Relaxed structures: MoSeTe

In MoSeTe, one Se atom in 8 was replaced by P, As or Br. All runs used one cell of 24 atoms, in which the atoms and the lattice relaxed.

MoSeTe (P-6m2), relaxed in LDA (CP2K):
{"group": "P-6m2", "cell": {"a": 3.388, "c": 13.341}, "sites": [["Mo", "1a", 0, 0, 0], ["Mo", "1d", "1/3", "2/3", 0.5], ["Se", "2h", "1/3", "2/3", 0.1212], ["Te", "2g", 0, 0, 0.3618]]}

P substituting for Se in MoSeTe (P-6m2), 1 in 8, relaxed in LDA (CP2K):
{"group": "P3m1", "cell": {"a": 6.785, "c": 13.07}, "sites": [["Mo", "1a", 0, 0, 0.5028], ["Mo", "1b", "1/3", "2/3", 0.9945], ["Mo", "3d", 0.329, 0.1645, 0.9953], ["Mo", "3d", 0.5007, 0.0014, 0.5037], ["P", "1a", 0, 0, 0.8843], ["Se", "1a", 0, 0, 0.1214], ["Se", "3d", 0.0021, 0.5011, 0.1184], ["Se", "3d", 0.5006, 0.0012, 0.8732], ["Te", "1b", "1/3", "2/3", 0.3629], ["Te", "1b", "1/3", "2/3", 0.6432], ["Te", "3d", 0.3313, 0.1656, 0.6445], ["Te", "3d", 0.3338, 0.1669, 0.362]]}

As substituting for Se in MoSeTe (P-6m2), 1 in 8, relaxed in LDA (CP2K):
{"group": "P3m1", "cell": {"a": 6.804, "c": 13.02}, "sites": [["As", "1a", 0, 0, 0.8744], ["Mo", "1a", 0, 0, 0.5027], ["Mo", "1b", "1/3", "2/3", 0.9959], ["Mo", "3d", 0.3335, 0.1667, 0.9969], ["Mo", "3d", 0.5005, 0.001, 0.5033], ["Se", "1a", 0, 0, 0.1198], ["Se", "3d", 0.0021, 0.5011, 0.1203], ["Se", "3d", 0.5005, 0.001, 0.8744], ["Te", "1b", "1/3", "2/3", 0.3623], ["Te", "1b", "1/3", "2/3", 0.6432], ["Te", "3d", 0.3316, 0.1658, 0.6441], ["Te", "3d", 0.3336, 0.1668, 0.3616]]}

Br substituting for Se in MoSeTe (P-6m2), 1 in 8, relaxed in PBE+D3(BJ) (VASP):
{"group": "P3m1", "cell": {"a": 6.789, "c": 13.203}, "sites": [["Br", "1a", 0, 0, 0.8711], ["Mo", "1a", 0, 0, 0.4997], ["Mo", "1b", "1/3", "2/3", 0.0012], ["Mo", "3d", 0.0002, 0.5001, 0.4996], ["Mo", "3d", 0.3417, 0.1708, 0.001], ["Se", "1a", 0, 0, 0.122], ["Se", "3d", 0.0008, 0.5004, 0.8768], ["Se", "3d", 0.5006, 0.0013, 0.1256], ["Te", "1b", "1/3", "2/3", 0.3587], ["Te", "1b", "1/3", "2/3", 0.6406], ["Te", "3d", 0.3332, 0.1666, 0.3588], ["Te", "3d", 0.3338, 0.1669, 0.6402]]}

Br substituting for Se in MoSeTe (P-6m2), 1 in 8, relaxed in LDA (CP2K):
{"group": "P3m1", "cell": {"a": 6.804, "c": 13.311}, "sites": [["Br", "1a", 0, 0, 0.8738], ["Mo", "1a", 0, 0, 0.4998], ["Mo", "1b", "1/3", "2/3", 0.0013], ["Mo", "3d", 0.0001, 0.5001, 0.4997], ["Mo", "3d", 0.3426, 0.1713, 0.001], ["Se", "1a", 0, 0, 0.1184], ["Se", "3d", 0.0008, 0.5004, 0.8799], ["Se", "3d", 0.5006, 0.0013, 0.1226], ["Te", "1b", "1/3", "2/3", 0.3615], ["Te", "1b", "1/3", "2/3", 0.638], ["Te", "3d", 0.3332, 0.1666, 0.3615], ["Te", "3d", 0.3336, 0.1668, 0.6377]]}
